Computed properties of ScInSi2O7 (C2/m)

ScInSi2O7 was derived from ScInSi2O7 (C2; itself made from Sc2Si2O7 by substitution) by rearranging the Sc and In atoms into a pattern of space group C2/m.

How was it computed?
Structure relaxed by PBEsol in the program GPAW. Also run on that structure: the hybrid HSE06 (VASP). Relaxed separately: the machine-learned potential SevenNet-0.

Computing times, on virtual CPUs of a shared server
Method | k-points | One run
PBEsol (GPAW) | 4×3×3 | 6.8 min on 8 CPUs
r2SCAN+rVV10 (VASP) | 4×3×3 | not given
HSE06 (VASP) | 2×2×2 | not given
SevenNet-0 | n/a | under 1 s on 1 CPU
One run is the wall time to compute the 22-atom cell from scratch, at fixed geometry with those k-points, plus any analysis of its bands, orbitals and charges, which differs between methods.

Where are the atoms?
Monoclinic, C2/m (No. 12), with a = 10.251 Å, b = 8.579 Å, c = 6.574 Å, β = 115.9°
O 8j (0.1075, 0.341, 0.378), 8j (0.3933, 0.342, 0.136), 4i (0.2404, 0, 0.245), 4i (0.1389, 0, 0.538), 4i (0.6410, 0, 0.034)
Si 4i (0.7976, 0, 0.022), 4i (0.2944, 0, 0.518)
Sc 4h (0, 0.189, 1/2)
In 4g (0, 0.307, 0)

Sc has 6 O at 2.08 to 2.17 Å; In has 6 O at 2.12 to 2.26 Å; Si has 4 O at 1.62 to 1.65 Å.

What is known of its stability?
At 0 K, SevenNet-0 finds no imaginary vibration at the zone centre.

What does the calculation predict?
Property | Method and value
Band gap (eV) | PBEsol gives 3.58, HSE06 gives 5.44
Formation energy (eV/atom) | PBEsol gives −2.740, SevenNet-0 gives −2.745
Volume per atom (Å³) | PBEsol gives 11.82, SevenNet-0 gives 12.14
Bulk modulus (GPa) | SevenNet-0 gives 150
Harmonic-mean electron mass (m_e) | PBEsol gives 0.484

In PBEsol the gap is nearly direct in this ordered cell; the valence edge is mainly O p; the conduction edge is mainly In s and O s.